Relaxed structures: Co2ZnAl3

Films of Co2ZnAl3 were cut with (110) or (101) faces. Each has the bulk's composition, and bare surfaces. Indices refer to the conventional cell of the ordered crystal (P4/mmm). The in-plane lattice was held at the bulk's, and all atoms relaxed.

The (101) surface of Co2ZnAl3 (P4/mmm), 10.9 Å film, spin-polarized, relaxed in r2SCAN:
24
Lattice="9.3385 0 0 0 2.9078 0 0 0 23.053" pbc="T T F"
Zn 8.174 0 6.423
Co 5.715 0 6.497
Al 1.057 1.454 6.721
Al 3.9 1.454 7.412
Al 6.579 1.454 8.201
Co 2.114 0 8.327
Co 4.875 0 9.242
Al 0.367 1.454 9.295
Zn 7.651 0 10.128
Al 3.018 1.454 10.151
Al 5.59 1.454 11.014
Co 1.203 0 11.069
Co 3.92 0 11.984
Al 8.872 1.454 12.039
Zn 6.811 0 12.925
Al 2.105 1.454 12.902
Co 0.248 0 13.811
Al 4.756 1.454 13.758
Co 3.008 0 14.726
Al 7.883 1.454 14.852
Al 1.223 1.454 15.641
Al 4.066 1.454 16.332
Zn 6.287 0 16.63
Co 8.746 0 16.556

The (101) surface of Co2ZnAl3 (P4/mmm), 10.9 Å film, spin-polarized, relaxed in r2SCAN+rVV10:
24
Lattice="9.3063 0 0 0 2.9025 0 0 0 23.053" pbc="T T F"
Zn 8.162 0 6.45
Co 5.707 0 6.505
Al 1.072 1.451 6.72
Al 3.897 1.451 7.419
Al 6.571 1.451 8.21
Co 2.115 0 8.336
Co 4.864 0 9.248
Al 0.361 1.451 9.288
Zn 7.627 0 10.135
Al 3.01 1.451 10.156
Al 5.577 1.451 11.018
Co 1.195 0 11.066
Co 3.91 0 11.987
Al 8.835 1.451 12.035
Zn 6.785 0 12.918
Al 2.095 1.451 12.897
Co 0.241 0 13.805
Al 4.744 1.451 13.765
Co 2.99 0 14.717
Al 7.841 1.451 14.843
Al 1.208 1.451 15.634
Al 4.033 1.451 16.333
Co 8.704 0 16.548
Zn 6.25 0 16.603
